Crystal record: Mg4Sn3S7 (Imm2)

This crystal was derived from Pb4Sn3S7 (Imm2; itself made from PbS by substitution) by replacing Pb by Mg.

Structure relaxed by r2SCAN in our DFT code. Also run on that structure: the hybrid HSE06 (our DFT code). Relaxed separately: PBEsol (our DFT code).

Computing times, on virtual CPUs of a shared AMD EPYC server
Method | k-points | One run
r2SCAN (our DFT code) | 8×8×8 | 2.2 min on 2 CPUs
r2SCAN (VASP) | 8×8×8 | not given
PBEsol (our DFT code) | 8×8×8 | 3.3 min on 1 CPU
PBE0 (our DFT code) | 4×4×4 | 64 s on 4 CPUs
HSE06 (our DFT code) | 8×8×8 | 1.9 min on 16 CPUs
One run is the wall time to compute the 14-atom cell from scratch, at fixed geometry with those k-points, plus any analysis of its bands, orbitals and charges, which differs between methods.

A machine-learned potential finds that this structure, once disturbed, distorts and gains at least 12 meV per atom. The formation energy's elemental references include the S8 molecule.

data_Mg4Sn3S7
_symmetry_space_group_name_H-M 'Imm2'
_symmetry_Int_Tables_number 44
_cell_length_a 3.804
_cell_length_b 5.548
_cell_length_c 27.838
_cell_angle_alpha 90
_cell_angle_beta 90
_cell_angle_gamma 90
loop_
_atom_site_label
_atom_site_fract_x
_atom_site_fract_y
_atom_site_fract_z
S1 0.5 0 0.3761
S2 0.5 0 0.2128
S3 0.5 0 0.0634
S4 0 0.5 0.4369
S5 0 0.5 0.2699
S6 0 0.5 0.1369
S7 0 0.5 0.004
Sn1 0 0 0.8635
Sn2 0 0 0.283
Sn3 0 0 0.138
Mg1 0 0 0.0013
Mg2 0 0 0.7096
Mg3 0 0 0.568
Mg4 0 0 0.4366

At 0 K, PBEsol finds it unstable, with imaginary vibration at the zone centre (down to 51i cm⁻¹).

Property | Method and value
Band gap (eV) | r2SCAN gives 0.40, HSE06 gives 0.61, PBEsol gives 0.23
Formation energy (eV/atom) | r2SCAN gives −1.072, PBEsol gives −0.988
Volume per atom (Å³) | r2SCAN gives 20.98, PBEsol gives 20.43
Harmonic-mean electron mass (m_e) | r2SCAN gives 0.548, HSE06 gives 0.504

In r2SCAN the gap is indirect; the valence edge is mainly S p and Sn s; the conduction edge is mainly Sn p. PBE0 typically makes a semiconductor's gap 0.5 eV too wide. The hybrid PBE0 in our DFT code disagrees on the band gap, giving 1.22 eV.